Relaxed structures: Gd2BiO2

A uniaxial stress strained Gd2BiO2 along [001]. Positive strain is tensile. The atoms and the rest of the lattice relaxed, so that the only stress is the imposed one.

Gd2BiO2 (I4/mmm), spin-polarized, relaxed in BEEF-vdW (VASP):
{"group": "I4/mmm", "cell": {"a": 3.96, "c": 13.804}, "sites": [["Bi", "2a", 0, 0, 0], ["Gd", "4e", 0, 0, 0.3328], ["O", "4d", 0, 0.5, 0.25]]}

Gd2BiO2 (I4/mmm), spin-polarized, relaxed in HSE12 (our DFT code):
{"group": "I4/mmm", "cell": {"a": 3.906, "c": 13.693}, "sites": [["Bi", "2a", 0, 0, 0], ["Gd", "4e", 0, 0, 0.3327], ["O", "4d", 0, 0.5, 0.25]]}

Gd2BiO2 (I4/mmm), -0.5% uniaxial strain along [001], spin-polarized, relaxed in PBEsol (our DFT code):
{"group": "I4/mmm", "cell": {"a": 3.874, "c": 13.422}, "sites": [["Bi", "2a", 0, 0, 0], ["Gd", "4e", 0, 0, 0.3342], ["O", "4d", 0, 0.5, 0.25]]}

Gd2BiO2 (I4/mmm), -0.5% uniaxial strain along [001], spin-polarized, relaxed in BEEF-vdW (VASP):
{"group": "I4/mmm", "cell": {"a": 3.963, "c": 13.734}, "sites": [["Bi", "2a", 0, 0, 0], ["Gd", "4e", 0, 0, 0.3329], ["O", "4d", 0, 0.5, 0.25]]}

Gd2BiO2 (I4/mmm), -0.5% uniaxial strain along [001], spin-polarized, relaxed in r2SCAN (our DFT code):
{"group": "I4/mmm", "cell": {"a": 3.912, "c": 13.571}, "sites": [["Bi", "2a", 0, 0, 0], ["Gd", "4e", 0, 0, 0.3336], ["O", "4d", 0, 0.5, 0.25]]}

Gd2BiO2 (I4/mmm), -0.5% uniaxial strain along [001], spin-polarized, relaxed in HSE06 (our DFT code):
{"group": "I4/mmm", "cell": {"a": 3.912, "c": 13.626}, "sites": [["Bi", "2a", 0, 0, 0], ["Gd", "4e", 0, 0, 0.3329], ["O", "4d", 0, 0.5, 0.25]]}

Gd2BiO2 (I4/mmm), +0.5% uniaxial strain along [001], spin-polarized, relaxed in PBEsol (our DFT code):
{"group": "I4/mmm", "cell": {"a": 3.867, "c": 13.557}, "sites": [["Bi", "2a", 0, 0, 0], ["Gd", "4e", 0, 0, 0.3339], ["O", "4d", 0, 0.5, 0.25]]}

Gd2BiO2 (I4/mmm), +0.5% uniaxial strain along [001], spin-polarized, relaxed in BEEF-vdW (VASP):
{"group": "I4/mmm", "cell": {"a": 3.957, "c": 13.872}, "sites": [["Bi", "2a", 0, 0, 0], ["Gd", "4e", 0, 0, 0.3326], ["O", "4d", 0, 0.5, 0.25]]}

Gd2BiO2 (I4/mmm), +0.5% uniaxial strain along [001], spin-polarized, relaxed in r2SCAN (our DFT code):
{"group": "I4/mmm", "cell": {"a": 3.905, "c": 13.708}, "sites": [["Bi", "2a", 0, 0, 0], ["Gd", "4e", 0, 0, 0.3333], ["O", "4d", 0, 0.5, 0.25]]}

Gd2BiO2 (I4/mmm), +0.5% uniaxial strain along [001], spin-polarized, relaxed in HSE06 (our DFT code):
{"group": "I4/mmm", "cell": {"a": 3.905, "c": 13.763}, "sites": [["Bi", "2a", 0, 0, 0], ["Gd", "4e", 0, 0, 0.3326], ["O", "4d", 0, 0.5, 0.25]]}

Gd2BiO2 (I4/mmm), +1% uniaxial strain along [001], spin-polarized, relaxed in PBEsol (our DFT code):
{"group": "I4/mmm", "cell": {"a": 3.864, "c": 13.624}, "sites": [["Bi", "2a", 0, 0, 0], ["Gd", "4e", 0, 0, 0.3338], ["O", "4d", 0, 0.5, 0.25]]}

Gd2BiO2 (I4/mmm), +1% uniaxial strain along [001], spin-polarized, relaxed in BEEF-vdW (VASP):
{"group": "I4/mmm", "cell": {"a": 3.953, "c": 13.941}, "sites": [["Bi", "2a", 0, 0, 0], ["Gd", "4e", 0, 0, 0.3325], ["O", "4d", 0, 0.5, 0.25]]}

Gd2BiO2 (I4/mmm), +1% uniaxial strain along [001], spin-polarized, relaxed in r2SCAN (our DFT code):
{"group": "I4/mmm", "cell": {"a": 3.902, "c": 13.776}, "sites": [["Bi", "2a", 0, 0, 0], ["Gd", "4e", 0, 0, 0.3332], ["O", "4d", 0, 0.5, 0.25]]}

Gd2BiO2 (I4/mmm), +1% uniaxial strain along [001], spin-polarized, relaxed in HSE06 (our DFT code):
{"group": "I4/mmm", "cell": {"a": 3.902, "c": 13.831}, "sites": [["Bi", "2a", 0, 0, 0], ["Gd", "4e", 0, 0, 0.3325], ["O", "4d", 0, 0.5, 0.25]]}

Gd2BiO2 (I4/mmm), +1% uniaxial strain along [001], spin-polarized, relaxed in HSE12 (our DFT code):
{"group": "I4/mmm", "cell": {"a": 3.899, "c": 13.827}, "sites": [["Bi", "2a", 0, 0, 0], ["Gd", "4e", 0, 0, 0.3325], ["O", "4d", 0, 0.5, 0.25]]}

Gd2BiO2 (I4/mmm), +1% uniaxial strain along [001], other dimensions held, spin-polarized, relaxed in PBEsol (our DFT code):
{"group": "I4/mmm", "cell": {"a": 3.871, "c": 13.624}, "sites": [["Bi", "2a", 0, 0, 0], ["Gd", "4e", 0, 0, 0.3336], ["O", "4d", 0, 0.5, 0.25]]}

Gd2BiO2 (I4/mmm), +1% uniaxial strain along [001], other dimensions held, spin-polarized, relaxed in BEEF-vdW (VASP):
{"group": "I4/mmm", "cell": {"a": 3.96, "c": 13.941}, "sites": [["Bi", "2a", 0, 0, 0], ["Gd", "4e", 0, 0, 0.3323], ["O", "4d", 0, 0.5, 0.25]]}

Gd2BiO2 (I4/mmm), +1% uniaxial strain along [001], other dimensions held, spin-polarized, relaxed in r2SCAN (our DFT code):
{"group": "I4/mmm", "cell": {"a": 3.909, "c": 13.776}, "sites": [["Bi", "2a", 0, 0, 0], ["Gd", "4e", 0, 0, 0.333], ["O", "4d", 0, 0.5, 0.25]]}

Gd2BiO2 (I4/mmm), +1% uniaxial strain along [001], other dimensions held, spin-polarized, relaxed in HSE06 (our DFT code):
{"group": "I4/mmm", "cell": {"a": 3.908, "c": 13.831}, "sites": [["Bi", "2a", 0, 0, 0], ["Gd", "4e", 0, 0, 0.3323], ["O", "4d", 0, 0.5, 0.25]]}
